Relaxed structures: PtNiGeSi

Shear strain was applied to PtNiGeSi between [100] and [010]. The strain is the decrease of the right angle between them, in hundredths of a radian. Only the atoms relaxed in the strained cells.

PtNiGeSi (Pmn21), +0.75% shear strain between [100] and [010], relaxed in PBEsol (VASP):
{"group": "P2_1", "cell": {"a": 3.55, "b": 5.86, "c": 5.426, "beta": 90.43}, "sites": [["Ge", "2a", 0.2506, 0.5923, 0.5748], ["Ni", "2a", 0.2487, 0.3097, 0.2405], ["Pt", "2a", 0.2509, 0.187, 0.7566], ["Si", "2a", 0.2484, 0.9111, 0.0658]]}

PtNiGeSi (Pmn21), +1.5% shear strain between [100] and [010], relaxed in PBEsol (VASP):
{"group": "P2_1", "cell": {"a": 3.55, "b": 5.86, "c": 5.426, "beta": 90.86}, "sites": [["Ge", "2a", 0.2513, 0.5922, 0.5748], ["Ni", "2a", 0.2473, 0.3096, 0.2406], ["Pt", "2a", 0.2518, 0.1869, 0.7567], ["Si", "2a", 0.2467, 0.9112, 0.066]]}

PtNiGeSi (Pmn21), +2.25% shear strain between [100] and [010], relaxed in PBEsol (VASP):
{"group": "P2_1", "cell": {"a": 3.551, "b": 5.86, "c": 5.427, "beta": 91.29}, "sites": [["Ge", "2a", 0.2518, 0.5922, 0.5748], ["Ni", "2a", 0.2461, 0.3096, 0.2407], ["Pt", "2a", 0.2527, 0.1868, 0.7568], ["Si", "2a", 0.2451, 0.9114, 0.0663]]}
